Relaxed structures: CaRhCl6

Shear strain was applied to CaRhCl6 between [0001] and [11-20]. The strain is the decrease of the right angle between them, in hundredths of a radian. Only the atoms relaxed in the strained cells.

CaRhCl6 (R-3), +1.12% shear strain between [0001] and [11-20], relaxed in r2SCAN (VASP):
{"group": "P-1", "cell": {"a": 6.235, "b": 6.235, "c": 6.682, "alpha": 89.73, "beta": 62.5, "gamma": 60.0}, "sites": [["Ca", "1a", 0, 0, 0], ["Cl", "2i", 0.167, 0.5444, 0.7339], ["Cl", "2i", 0.1879, 0.7129, 0.2679], ["Cl", "2i", 0.443, 0.1027, 0.2687], ["Rh", "1g", 0, 0.5, 0.5]]}

CaRhCl6 (R-3), +1.12% shear strain between [0001] and [11-20], relaxed in PBEsol (VASP):
{"group": "P-1", "cell": {"a": 6.159, "b": 6.159, "c": 6.591, "alpha": 89.73, "beta": 62.45, "gamma": 60.0}, "sites": [["Ca", "1a", 0, 0, 0], ["Cl", "2i", 0.1703, 0.5394, 0.7345], ["Cl", "2i", 0.1935, 0.711, 0.2671], ["Cl", "2i", 0.4418, 0.0989, 0.2681], ["Rh", "1g", 0, 0.5, 0.5]]}

CaRhCl6 (R-3), +2.25% shear strain between [0001] and [11-20], relaxed in r2SCAN (VASP):
{"group": "P-1", "cell": {"a": 6.235, "b": 6.235, "c": 6.652, "alpha": 89.45, "beta": 62.67, "gamma": 60.0}, "sites": [["Ca", "1a", 0, 0, 0], ["Cl", "2i", 0.167, 0.5438, 0.7353], ["Cl", "2i", 0.1883, 0.7136, 0.2682], ["Cl", "2i", 0.4415, 0.1049, 0.2699], ["Rh", "1g", 0, 0.5, 0.5]]}

CaRhCl6 (R-3), +2.25% shear strain between [0001] and [11-20], relaxed in PBEsol (VASP):
{"group": "P-1", "cell": {"a": 6.159, "b": 6.159, "c": 6.562, "alpha": 62.63, "beta": 89.45, "gamma": 60.0}, "sites": [["Ca", "1a", 0, 0, 0], ["Cl", "2i", 0.1012, 0.4403, 0.2692], ["Cl", "2i", 0.2883, 0.8061, 0.7326], ["Cl", "2i", 0.4611, 0.8298, 0.2641], ["Rh", "1f", 0.5, 0, 0.5]]}

CaRhCl6 (R-3), +3.38% shear strain between [0001] and [11-20], relaxed in r2SCAN (VASP):
{"group": "P-1", "cell": {"a": 6.235, "b": 6.235, "c": 6.623, "alpha": 89.18, "beta": 62.85, "gamma": 60.01}, "sites": [["Ca", "1a", 0, 0, 0], ["Cl", "2i", 0.1669, 0.5433, 0.7367], ["Cl", "2i", 0.1888, 0.7143, 0.2685], ["Cl", "2i", 0.44, 0.1071, 0.271], ["Rh", "1g", 0, 0.5, 0.5]]}

CaRhCl6 (R-3), +3.38% shear strain between [0001] and [11-20], relaxed in PBEsol (VASP):
{"group": "P-1", "cell": {"a": 6.16, "b": 6.16, "c": 6.533, "alpha": 89.18, "beta": 62.81, "gamma": 60.01}, "sites": [["Ca", "1a", 0, 0, 0], ["Cl", "2i", 0.1702, 0.5384, 0.7372], ["Cl", "2i", 0.1944, 0.7124, 0.2677], ["Cl", "2i", 0.4387, 0.1034, 0.2703], ["Rh", "1g", 0, 0.5, 0.5]]}
